Crystal record: Ca8Ni3Pt (Pm)

Ca8Ni3Pt was modelled from Ca2Ni (Pnma) by replacing 25% of the Ni by Cu in an ordered pattern, then replacing Cu by Pt.

r2SCAN: meta-GGA DFT (VASP), gave the structure
PBEsol: plane-wave DFT (VASP), relaxed for itself
PET-OMat-S: machine-learned potential, relaxed for itself

Computing times, on virtual CPUs of a shared Intel Xeon server
Method | k-points | One run
r2SCAN (VASP) | 5×7×2 | 3.8 min on 16 CPUs
PBEsol (VASP) | 5×7×2 | 1.8 min on 8 CPUs
PET-OMat-S | n/a | under 1 s on 1 CPU
One run is the wall time to compute the 12-atom cell from scratch, at fixed geometry with those k-points, plus any analysis of its bands, orbitals and charges, which differs between methods.

The properties listed below are for a state with no moment on Ni. The density of states is a broadened average over interpolated bands, and can be 20% or more from the value at the Fermi level itself.

Formation energy (eV/atom): r2SCAN gives −0.249, PBEsol gives −0.248, PET-OMat-S gives −0.273
Volume per atom (Å³): r2SCAN gives 29.34, PBEsol gives 28.10, PET-OMat-S gives 29.14
Bulk modulus (GPa): PET-OMat-S gives 25
Density of states within 0.4 eV of E_F (states/eV per atom): r2SCAN gives 0.71, PBEsol gives 0.73

It has no band gap in r2SCAN, and the states at the Fermi level are mainly Ni d and Ca d.

At 0 K, PET-OMat-S finds no imaginary vibration in a supercell of 48 atoms.

data_Ca8Ni3Pt
_symmetry_space_group_name_H-M 'Pm'
_symmetry_Int_Tables_number 6
_cell_length_a 5.969
_cell_length_b 4.047
_cell_length_c 14.575
_cell_angle_alpha 90
_cell_angle_beta 90.05
_cell_angle_gamma 90
loop_
_atom_site_label
_atom_site_fract_x
_atom_site_fract_y
_atom_site_fract_z
Ca1 0.6296 0 0.6597
Ca2 0.3705 0.5 0.3404
Ca3 0.8725 0.5 0.1609
Ca4 0.1288 0 0.8401
Ca5 0.8624 0 0.4138
Ca6 0.1378 0.5 0.5877
Ca7 0.6311 0.5 0.9128
Ca8 0.3716 0 0.0842
Pt1 0.8789 0 0.0174
Ni1 0.119 0.5 0.9828
Ni2 0.5928 0.5 0.513
Ni3 0.405 0 0.4872